Relaxed structures: Nb2WSi2

Films of Nb2WSi2 with (100) faces were cut to different thicknesses. Each has the bulk's composition, and bare surfaces. Indices refer to the conventional cell of the ordered crystal (P4/mbm). The in-plane lattice was held at the bulk's, and all atoms relaxed.

Nb2WSi2 (P4/mbm), relaxed in r2SCAN+SOC:
{"group": "P4/mbm", "cell": {"a": 6.582, "c": 3.526}, "sites": [["Nb", "4g", 0.1698, 0.6698, 0], ["Si", "4h", 0.13, 0.37, 0.5], ["W", "2b", 0, 0, 0.5]]}

The (100) surface of Nb2WSi2 (P4/mbm), 6.6 Å film, relaxed in r2SCAN:
10
Lattice="6.5818 0 0 0 3.526 0 0 0 18.509" pbc="T T F"
Si 2.414 1.763 6.633
Nb 4.612 0 6.714
W 6.537 1.763 7.613
Si 4.058 1.763 8.464
Nb 2.124 0 8.727
Nb 5.415 0 9.782
Si 0.767 1.763 10.045
W 3.246 1.763 10.896
Nb 1.321 0 11.795
Si 5.705 1.763 11.876

The (100) surface of Nb2WSi2 (P4/mbm), 6.6 Å film, relaxed in PBEsol:
10
Lattice="6.5635 0 0 0 3.4968 0 0 0 18.509" pbc="T T F"
Si 2.405 1.748 6.636
Nb 4.603 0 6.722
W 6.519 1.748 7.619
Si 4.046 1.748 8.468
Nb 2.118 0 8.73
Nb 5.399 0 9.779
Si 0.764 1.748 10.041
W 3.237 1.748 10.89
Nb 1.321 0 11.787
Si 5.687 1.748 11.873

The (100) surface of Nb2WSi2 (P4/mbm), 6.6 Å film, relaxed in r2SCAN+SOC:
10
Lattice="6.5818 0 0 0 3.5256 0 0 0 18.509" pbc="T T F"
Si 2.413 1.763 6.632
Nb 4.609 0 6.712
W 6.538 1.763 7.613
Si 4.059 1.763 8.463
Nb 2.126 0 8.728
Nb 5.416 0 9.781
Si 0.768 1.763 10.046
W 3.247 1.763 10.896
Nb 1.318 0 11.797
Si 5.704 1.763 11.877

The (100) surface of Nb2WSi2 (P4/mbm), 9.8 Å film, relaxed in r2SCAN:
15
Lattice="6.5818 0 0 0 3.526 0 0 0 21.7908" pbc="T T F"
Si 2.452 1.763 6.631
Nb 4.659 0 6.702
W 6.576 1.763 7.593
Si 4.105 1.763 8.447
Nb 2.169 0 8.735
Nb 5.448 0 9.774
Si 0.839 1.763 10.033
W 3.291 1.763 10.895
Si 5.743 1.763 11.758
Nb 1.134 0 12.016
Nb 4.413 0 13.055
Si 2.477 1.763 13.344
W 0.005 1.763 14.198
Nb 1.923 0 15.089
Si 4.13 1.763 15.16

The (100) surface of Nb2WSi2 (P4/mbm), 9.8 Å film, relaxed in PBEsol:
15
Lattice="6.5635 0 0 0 3.4968 0 0 0 21.7908" pbc="T T F"
Si 2.442 1.748 6.634
Nb 4.648 0 6.717
W 6.557 1.748 7.605
Si 4.089 1.748 8.458
Nb 2.159 0 8.737
Nb 5.434 0 9.775
Si 0.839 1.748 10.037
W 3.282 1.748 10.895
Si 5.724 1.748 11.754
Nb 1.129 0 12.016
Nb 4.404 0 13.053
Si 2.474 1.748 13.333
W 0.006 1.748 14.186
Nb 1.916 0 15.074
Si 4.122 1.748 15.157

The (100) surface of Nb2WSi2 (P4/mbm), 9.8 Å film, relaxed in r2SCAN+SOC:
15
Lattice="6.5818 0 0 0 3.5256 0 0 0 21.7908" pbc="T T F"
Si 2.451 1.763 6.63
Nb 4.656 0 6.702
W 6.579 1.763 7.593
Si 4.105 1.763 8.446
Nb 2.169 0 8.736
Nb 5.448 0 9.774
Si 0.839 1.763 10.034
W 3.291 1.763 10.895
Si 5.743 1.763 11.757
Nb 1.134 0 12.016
Nb 4.412 0 13.054
Si 2.477 1.763 13.345
W 0.003 1.763 14.198
Nb 1.925 0 15.089
Si 4.131 1.763 15.161

The (100) surface of Nb2WSi2 (P4/mbm), 13.1 Å film, relaxed in r2SCAN:
20
Lattice="6.5818 0 0 0 3.526 0 0 0 25.0725" pbc="T T F"
Si 2.439 1.763 6.614
Nb 4.636 0 6.704
W 6.563 1.763 7.591
Si 4.084 1.763 8.444
Nb 2.138 0 8.717
Nb 5.43 0 9.775
Si 0.822 1.763 10.031
W 3.267 1.763 10.877
Si 5.71 1.763 11.747
Nb 1.11 0 12.014
Nb 4.401 0 13.059
Si 2.419 1.763 13.326
W 6.558 1.763 14.196
Si 4.113 1.763 15.042
Nb 2.139 0 15.297
Nb 5.429 0 16.355
Si 0.793 1.763 16.629
W 3.273 1.763 17.481
Nb 1.345 0 18.369
Si 5.73 1.763 18.458

The (100) surface of Nb2WSi2 (P4/mbm), 13.1 Å film, relaxed in PBEsol:
20
Lattice="6.5635 0 0 0 3.4968 0 0 0 25.0725" pbc="T T F"
Si 2.431 1.748 6.623
Nb 4.627 0 6.723
W 6.544 1.748 7.609
Si 4.069 1.748 8.458
Nb 2.129 0 8.724
Nb 5.418 0 9.779
Si 0.824 1.748 10.039
W 3.259 1.748 10.881
Si 5.693 1.748 11.75
Nb 1.104 0 12.016
Nb 4.386 0 13.057
Si 2.411 1.748 13.323
W 6.541 1.748 14.191
Si 4.105 1.748 15.033
Nb 2.137 0 15.294
Nb 5.411 0 16.349
Si 0.787 1.748 16.614
W 3.262 1.748 17.463
Nb 1.345 0 18.35
Si 5.713 1.748 18.449

The (100) surface of Nb2WSi2 (P4/mbm), 13.1 Å film, relaxed in r2SCAN+SOC:
20
Lattice="6.5818 0 0 0 3.5256 0 0 0 25.0725" pbc="T T F"
Si 2.438 1.763 6.616
Nb 4.633 0 6.703
W 6.565 1.763 7.591
Si 4.085 1.763 8.443
Nb 2.14 0 8.72
Nb 5.431 0 9.775
Si 0.821 1.763 10.032
W 3.267 1.763 10.877
Si 5.71 1.763 11.747
Nb 1.109 0 12.015
Nb 4.4 0 13.057
Si 2.42 1.763 13.326
W 6.558 1.763 14.196
Si 4.112 1.763 15.041
Nb 2.14 0 15.297
Nb 5.431 0 16.352
Si 0.794 1.763 16.63
W 3.274 1.763 17.481
Nb 1.342 0 18.37
Si 5.729 1.763 18.457
